Computed properties of K3NaIn4Te8 (P422)

This crystal was derived from KInTe2 (I4/mcm) by replacing 25% of the K by Na in an ordered pattern.

Method
VASP relaxed the cell in r2SCAN, with PBE PAW potentials (Na_pv, K_sv, In_d, Te), a 450 eV cutoff, Gaussian smearing of 0.02 eV. A copy was also relaxed with PBEsol (VASP) and the machine-learned potential PET-OMAD-S.

Computing times, on virtual CPUs of a shared server
Method | k-points | Work | Runs | Total CPU time
r2SCAN (VASP) | 4×3×3 | 5 cells of 16 atoms, relaxed | 50 | 5.3 h
PBEsol (VASP) | 4×3×3 | 5 cells of 16 atoms, relaxed | 56 | 2.6 h
PET-OMAD-S | n/a | 5 cells of 16 atoms, relaxed, some with phonons and elastic constants | 70 | 0.3 min
This crystal was computed as one of a series. A total includes any relaxation, mostly from another method's geometry, and further runs for band edges, spin states, other properties or references, whose cells and meshes can differ.

Spin-orbit coupling is left out of the properties listed below, though the crystal holds Te.

Structure
Tetragonal, P422 (No. 89), with a = 8.644 Å, c = 7.360 Å
Na 1a (0, 0, 0)
K 1d (1/2, 1/2, 1/2), 1b (0, 0, 1/2), 1c (1/2, 1/2, 0)
In 2f (0, 1/2, 1/2), 2e (0, 1/2, 0)
Te 8p (0.173, 0.321, 0.248)

In has 4 Te at 2.82 to 2.84 Å.

Properties
Property | r2SCAN | PBEsol | PET-OMAD-S
Band gap (eV) | 1.25 | 0.79 | n/a
Formation energy (eV/atom) | −0.852 | −0.642 | −0.644
Volume per atom (Å³) | 34.37 | 32.48 | 32.45
Bulk modulus (GPa) | n/a | n/a | 19
Harmonic-mean electron mass (m_e) | 0.282 | 0.235 | n/a
Harmonic-mean hole mass (m_e) | 0.60 | 0.54 | n/a

In r2SCAN the gap is indirect; the valence edge is mainly Te p; the conduction edge is mainly In s and Te p.

Stability
At 0 K, PET-OMAD-S finds no imaginary vibration at the zone centre. Its r2SCAN energy of mixing from KInTe2 and NaInTe2 in the I4/mcm structure is +3 meV/atom.